Relaxed structures: Hg4S2SeTe

The S and Se atoms of Hg4S2SeTe were arranged in different patterns on the sites that they share. All patterns used one cell of 16 atoms with 6 of these sites, and the atoms and the lattice relaxed.

Hg4S2SeTe (P3m1), P3m1 order with 20% unlike pairs, relaxed in PBE (Quantum ESPRESSO):
{"group": "P3m1", "cell": {"a": 4.403, "c": 14.457}, "sites": [["Hg", "1a", 0, 0, 0.2536], ["Hg", "1a", 0, 0, 0.7362], ["Hg", "1b", "1/3", "2/3", 0.0199], ["Hg", "1b", "1/3", "2/3", 0.4861], ["S", "1a", 0, 0, 0.0729], ["S", "1b", "1/3", "2/3", 0.3062], ["Se", "1a", 0, 0, 0.5508], ["Te", "1b", "1/3", "2/3", 0.8202]]}

Hg4S2SeTe (P3m1), P3m1 order with 20% unlike pairs, relaxed in r2SCAN (VASP):
{"group": "P3m1", "cell": {"a": 4.356, "c": 14.276}, "sites": [["Hg", "1a", 0, 0, 0.2539], ["Hg", "1a", 0, 0, 0.7368], ["Hg", "1c", "2/3", "1/3", 0.0195], ["Hg", "1c", "2/3", "1/3", 0.4863], ["S", "1a", 0, 0, 0.0727], ["S", "1c", "2/3", "1/3", 0.3059], ["Se", "1a", 0, 0, 0.5508], ["Te", "1c", "2/3", "1/3", 0.8201]]}

Hg4S2SeTe (P3m1), P3m1 order with 20% unlike pairs, relaxed in PBE+D3 (SIESTA):
{"group": "P3m1", "cell": {"a": 4.371, "c": 14.308}, "sites": [["Hg", "1a", 0, 0, 0.2543], ["Hg", "1a", 0, 0, 0.7363], ["Hg", "1c", "2/3", "1/3", 0.0231], ["Hg", "1c", "2/3", "1/3", 0.4839], ["S", "1a", 0, 0, 0.073], ["S", "1c", "2/3", "1/3", 0.3039], ["Se", "1a", 0, 0, 0.5495], ["Te", "1c", "2/3", "1/3", 0.8221]]}

Hg4S2SeTe (P3m1), P3m1 order with 40% unlike pairs, relaxed in PBE (Quantum ESPRESSO):
{"group": "P3m1", "cell": {"a": 4.4, "c": 14.481}, "sites": [["Hg", "1a", 0, 0, 0.0152], ["Hg", "1a", 0, 0, 0.5006], ["Hg", "1b", "1/3", "2/3", 0.2486], ["Hg", "1b", "1/3", "2/3", 0.7309], ["S", "1b", "1/3", "2/3", 0.0687], ["S", "1b", "1/3", "2/3", 0.5533], ["Se", "1a", 0, 0, 0.313], ["Te", "1a", 0, 0, 0.8158]]}

Hg4S2SeTe (P3m1), P3m1 order with 40% unlike pairs, relaxed in PBE+D3 (SIESTA):
{"group": "P3m1", "cell": {"a": 4.366, "c": 14.327}, "sites": [["Hg", "1a", 0, 0, 0.2473], ["Hg", "1a", 0, 0, 0.7301], ["Hg", "1c", "2/3", "1/3", 0.0172], ["Hg", "1c", "2/3", "1/3", 0.5024], ["S", "1a", 0, 0, 0.0674], ["S", "1a", 0, 0, 0.5519], ["Se", "1c", "2/3", "1/3", 0.3131], ["Te", "1c", "2/3", "1/3", 0.8166]]}

Hg4S2SeTe (P3m1), P3m1 order with 30% unlike pairs, relaxed in PBE (Quantum ESPRESSO):
{"group": "P3m1", "cell": {"a": 4.401, "c": 28.952}, "sites": [["Hg", "1a", 0, 0, 0.1356], ["Hg", "1a", 0, 0, 0.3768], ["Hg", "1a", 0, 0, 0.6357], ["Hg", "1a", 0, 0, 0.8672], ["Hg", "1c", "2/3", "1/3", 0.2508], ["Hg", "1c", "2/3", "1/3", 0.4935], ["Hg", "1c", "2/3", "1/3", 0.751], ["Hg", "1c", "2/3", "1/3", 0.9937], ["S", "1a", 0, 0, 0.2245], ["S", "1a", 0, 0, 0.4668], ["S", "1a", 0, 0, 0.7246], ["S", "1c", "2/3", "1/3", 0.8411], ["Se", "1a", 0, 0, 0.9614], ["Se", "1c", "2/3", "1/3", 0.3447], ["Te", "1c", "2/3", "1/3", 0.0931], ["Te", "1c", "2/3", "1/3", 0.5933]]}

Hg4S2SeTe (P3m1), P3m1 order with 30% unlike pairs, relaxed in PBE+D3 (SIESTA):
{"group": "P3m1", "cell": {"a": 4.367, "c": 28.644}, "sites": [["Hg", "1a", 0, 0, 0.1364], ["Hg", "1a", 0, 0, 0.3778], ["Hg", "1a", 0, 0, 0.6363], ["Hg", "1a", 0, 0, 0.8657], ["Hg", "1c", "2/3", "1/3", 0.2502], ["Hg", "1c", "2/3", "1/3", 0.4928], ["Hg", "1c", "2/3", "1/3", 0.7506], ["Hg", "1c", "2/3", "1/3", 0.9934], ["S", "1a", 0, 0, 0.2254], ["S", "1a", 0, 0, 0.4677], ["S", "1a", 0, 0, 0.7254], ["S", "1c", "2/3", "1/3", 0.841], ["Se", "1a", 0, 0, 0.9605], ["Se", "1c", "2/3", "1/3", 0.3449], ["Te", "1c", "2/3", "1/3", 0.093], ["Te", "1c", "2/3", "1/3", 0.5931]]}

Hg4S2SeTe (P3m1), P3m1 order with 10% unlike pairs, relaxed in PBE (Quantum ESPRESSO):
{"group": "P3m1", "cell": {"a": 4.404, "c": 28.92}, "sites": [["Hg", "1a", 0, 0, 0.2533], ["Hg", "1a", 0, 0, 0.4866], ["Hg", "1a", 0, 0, 0.7534], ["Hg", "1a", 0, 0, 0.9961], ["Hg", "1b", "1/3", "2/3", 0.1377], ["Hg", "1b", "1/3", "2/3", 0.3697], ["Hg", "1b", "1/3", "2/3", 0.6284], ["Hg", "1b", "1/3", "2/3", 0.8793], ["S", "1a", 0, 0, 0.3434], ["S", "1b", "1/3", "2/3", 0.2268], ["S", "1b", "1/3", "2/3", 0.46], ["S", "1b", "1/3", "2/3", 0.9692], ["Se", "1a", 0, 0, 0.847], ["Se", "1b", "1/3", "2/3", 0.7211], ["Te", "1a", 0, 0, 0.0957], ["Te", "1a", 0, 0, 0.5864]]}

Hg4S2SeTe (P3m1), P3m1 order with 10% unlike pairs, relaxed in r2SCAN (VASP):
{"group": "P3m1", "cell": {"a": 4.354, "c": 28.566}, "sites": [["Hg", "1a", 0, 0, 0.2531], ["Hg", "1a", 0, 0, 0.4866], ["Hg", "1a", 0, 0, 0.7534], ["Hg", "1a", 0, 0, 0.9964], ["Hg", "1b", "1/3", "2/3", 0.1375], ["Hg", "1b", "1/3", "2/3", 0.3694], ["Hg", "1b", "1/3", "2/3", 0.6281], ["Hg", "1b", "1/3", "2/3", 0.8794], ["S", "1a", 0, 0, 0.3436], ["S", "1b", "1/3", "2/3", 0.2269], ["S", "1b", "1/3", "2/3", 0.4601], ["S", "1b", "1/3", "2/3", 0.9695], ["Se", "1a", 0, 0, 0.847], ["Se", "1b", "1/3", "2/3", 0.721], ["Te", "1a", 0, 0, 0.0958], ["Te", "1a", 0, 0, 0.5863]]}

Hg4S2SeTe (P3m1), P3m1 order with 10% unlike pairs, relaxed in PBE+D3 (SIESTA):
{"group": "P3m1", "cell": {"a": 4.369, "c": 28.633}, "sites": [["Hg", "1a", 0, 0, 0.2531], ["Hg", "1a", 0, 0, 0.484], ["Hg", "1a", 0, 0, 0.7537], ["Hg", "1a", 0, 0, 0.9958], ["Hg", "1b", "1/3", "2/3", 0.1391], ["Hg", "1b", "1/3", "2/3", 0.3685], ["Hg", "1b", "1/3", "2/3", 0.6277], ["Hg", "1b", "1/3", "2/3", 0.8807], ["S", "1a", 0, 0, 0.3438], ["S", "1b", "1/3", "2/3", 0.2284], ["S", "1b", "1/3", "2/3", 0.4592], ["S", "1b", "1/3", "2/3", 0.9706], ["Se", "1a", 0, 0, 0.8477], ["Se", "1b", "1/3", "2/3", 0.721], ["Te", "1a", 0, 0, 0.0961], ["Te", "1a", 0, 0, 0.5846]]}
